Relaxed structures: RbTlClBr

One point defect at a time was put into RbTlClBr: Cl-on-Br antisite; Br interstitial. The perfect cell has 32 atoms. Its lattice was held, and the atoms relaxed.

RbTlClBr (P4/mmm), relaxed in r2SCAN:
{"group": "P4/mmm", "cell": {"a": 4.736, "c": 6.614}, "sites": [["Br", "1c", 0.5, 0.5, 0], ["Cl", "1b", 0, 0, 0.5], ["Rb", "1a", 0, 0, 0], ["Tl", "1d", 0.5, 0.5, 0.5]]}

RbTlClBr (P4/mmm), relaxed in PBEsol:
{"group": "P4/mmm", "cell": {"a": 4.668, "c": 6.512}, "sites": [["Br", "1c", 0.5, 0.5, 0], ["Cl", "1b", 0, 0, 0.5], ["Rb", "1a", 0, 0, 0], ["Tl", "1d", 0.5, 0.5, 0.5]]}

RbTlClBr (P4/mmm), relaxed in r2SCAN+rVV10:
{"group": "P4/mmm", "cell": {"a": 4.68, "c": 6.544}, "sites": [["Br", "1c", 0.5, 0.5, 0], ["Cl", "1b", 0, 0, 0.5], ["Rb", "1a", 0, 0, 0], ["Tl", "1d", 0.5, 0.5, 0.5]]}

A neutral Cl-on-Br antisite in RbTlClBr (P4/mmm), 32-atom cell, relaxed in r2SCAN:
{"group": "I4/mmm", "cell": {"a": 13.395, "c": 13.229}, "sites": [["Br", "2b", 0, 0, 0.5], ["Br", "4c", 0, 0.5, 0], ["Br", "8h", 0.2498, 0.2498, 0], ["Cl", "2a", 0, 0, 0], ["Cl", "16n", 0, 0.2491, 0.2497], ["Rb", "8i", 0, 0.2445, 0], ["Rb", "8j", 0, 0.2502, 0.5], ["Tl", "4d", 0, 0.5, 0.25], ["Tl", "4e", 0, 0, 0.2469], ["Tl", "8f", 0.25, 0.25, 0.25]]}

A neutral Cl-on-Br antisite in RbTlClBr (P4/mmm), 32-atom cell, relaxed in PBEsol:
{"group": "I4/mmm", "cell": {"a": 13.204, "c": 13.023}, "sites": [["Br", "2b", 0, 0, 0.5], ["Br", "4c", 0, 0.5, 0], ["Br", "8h", 0.2499, 0.2499, 0], ["Cl", "2a", 0, 0, 0], ["Cl", "16n", 0, 0.2492, 0.2497], ["Rb", "8i", 0, 0.2445, 0], ["Rb", "8j", 0, 0.2502, 0.5], ["Tl", "4d", 0, 0.5, 0.25], ["Tl", "4e", 0, 0, 0.2473], ["Tl", "8f", 0.25, 0.25, 0.25]]}

A neutral Cl-on-Br antisite in RbTlClBr (P4/mmm), 32-atom cell, relaxed in r2SCAN+rVV10:
{"group": "I4/mmm", "cell": {"a": 13.237, "c": 13.087}, "sites": [["Br", "2b", 0, 0, 0.5], ["Br", "4c", 0, 0.5, 0], ["Br", "8h", 0.2499, 0.2499, 0], ["Cl", "2a", 0, 0, 0], ["Cl", "16n", 0, 0.2493, 0.2497], ["Rb", "8i", 0, 0.2445, 0], ["Rb", "8j", 0, 0.2502, 0.5], ["Tl", "4d", 0, 0.5, 0.25], ["Tl", "4e", 0, 0, 0.2467], ["Tl", "8f", 0.25, 0.25, 0.25]]}

A neutral Br interstitial in RbTlClBr (P4/mmm), 32-atom cell, relaxed in r2SCAN:
{"group": "Fmm2", "cell": {"a": 18.944, "b": 18.944, "c": 13.229}, "sites": [["Br", "4a", 0, 0, 0.6291], ["Br", "8c", 0, 0.131, 0.3795], ["Br", "8c", 0, 0.131, 0.8783], ["Br", "16e", 0.25, 0.1221, 0.8788], ["Cl", "8d", 0.1085, 0, 0.1288], ["Cl", "8d", 0.1863, 0, 0.6288], ["Cl", "16e", 0.1257, 0.238, 0.6287], ["Rb", "8d", 0.1212, 0, 0.8555], ["Rb", "8d", 0.1212, 0, 0.402], ["Rb", "16e", 0.1296, 0.25, 0.8787], ["Tl", "8c", 0, 0.1191, 0.1288], ["Tl", "8c", 0, 0.1522, 0.6288], ["Tl", "16e", 0.2317, 0.1268, 0.1287]]}

A neutral Br interstitial in RbTlClBr (P4/mmm), 32-atom cell, relaxed in PBEsol:
{"group": "Fmm2", "cell": {"a": 18.673, "b": 18.673, "c": 13.023}, "sites": [["Br", "4a", 0, 0, 0.629], ["Br", "8c", 0, 0.131, 0.8782], ["Br", "8c", 0, 0.1311, 0.3797], ["Br", "16e", 0.25, 0.1222, 0.3787], ["Cl", "8d", 0.1097, 0, 0.1288], ["Cl", "8d", 0.1857, 0, 0.6287], ["Cl", "16e", 0.1259, 0.2402, 0.6288], ["Rb", "8d", 0.1212, 0, 0.856], ["Rb", "8d", 0.1212, 0, 0.4015], ["Rb", "16e", 0.1294, 0.25, 0.8788], ["Tl", "8c", 0, 0.1183, 0.1288], ["Tl", "8c", 0, 0.153, 0.6288], ["Tl", "16e", 0.233, 0.1277, 0.1288]]}

A neutral Br interstitial in RbTlClBr (P4/mmm), 32-atom cell, relaxed in r2SCAN+rVV10:
{"group": "Fmm2", "cell": {"a": 18.72, "b": 18.72, "c": 13.087}, "sites": [["Br", "4a", 0, 0, 0.6289], ["Br", "8c", 0, 0.1321, 0.879], ["Br", "8c", 0, 0.1321, 0.3788], ["Br", "16e", 0.25, 0.1207, 0.3788], ["Cl", "8d", 0.1075, 0, 0.1287], ["Cl", "8d", 0.1852, 0, 0.6288], ["Cl", "16e", 0.1284, 0.2362, 0.6287], ["Rb", "8d", 0.12, 0, 0.4013], ["Rb", "8d", 0.12, 0, 0.8562], ["Rb", "16e", 0.1309, 0.25, 0.8787], ["Tl", "8c", 0, 0.1218, 0.1289], ["Tl", "8c", 0, 0.1527, 0.6288], ["Tl", "16e", 0.2305, 0.1266, 0.1288]]}
